Crystal record: Sn2SeH2 (C2/m)

Sn2SeH2 was modelled from Sn2OH2 (C2/m; itself made from Sn2OF2 by substitution) by replacing O by Se.

The geometry is from rev-vdW-DF2 (VASP, 520 eV cutoff) under symmetry constraints. Single-point runs followed with the hybrid HSE06@PBE (GPAW) and r2SCAN (GPAW).

Computing times, on virtual CPUs of a shared server
Method | k-points | One run
rev-vdW-DF2 (VASP) | 4×4×5 | not given
r2SCAN (GPAW) | 4×4×5 | 11 min on 8 CPUs
HSE06@PBE (GPAW) | 2×2×3 | 72 s on 4 CPUs
One run is the wall time to compute the 10-atom cell from scratch, at fixed geometry with those k-points, plus any analysis of its bands, orbitals and charges, which differs between methods.

An atom moved by 1.0 Å as the cell relaxed, so its bonds may not be those that it was built with. The cell's proportions changed by 28% as it relaxed. The HSE06@PBE k-mesh misses a band edge, which was reached by a step of 0.45 eV along the rev-vdW-DF2 bands.

data_Sn2SeH2
_symmetry_space_group_name_H-M 'C2/m'
_symmetry_Int_Tables_number 12
_cell_length_a 9.45
_cell_length_b 7.574
_cell_length_c 5.821
_cell_angle_alpha 90
_cell_angle_beta 96.87
_cell_angle_gamma 90
loop_
_atom_site_label
_atom_site_fract_x
_atom_site_fract_y
_atom_site_fract_z
H1 0.3806 0.173 0.1611
Se1 0.3019 0 0.6163
Sn1 0 0.2539 0.5
Sn2 0.2356 0 0.1219

Band gap (eV): rev-vdW-DF2 gives 0.49, HSE06@PBE gives 0.90, r2SCAN gives 0.65
Formation energy (eV/atom): rev-vdW-DF2 gives 0.013
Volume per atom (Å³): rev-vdW-DF2 gives 20.68
Bulk modulus (GPa): rev-vdW-DF2 gives 16
Harmonic-mean electron mass (m_e): rev-vdW-DF2 gives 0.287

In rev-vdW-DF2 the gap is indirect; the valence edge is mainly Sn p and Sn s; the conduction edge is mainly Sn p. Local-orbital LDA in the program SIESTA disagrees on the band gap, giving 0.00 eV.

At 0 K, rev-vdW-DF2 finds no imaginary vibration at the zone centre.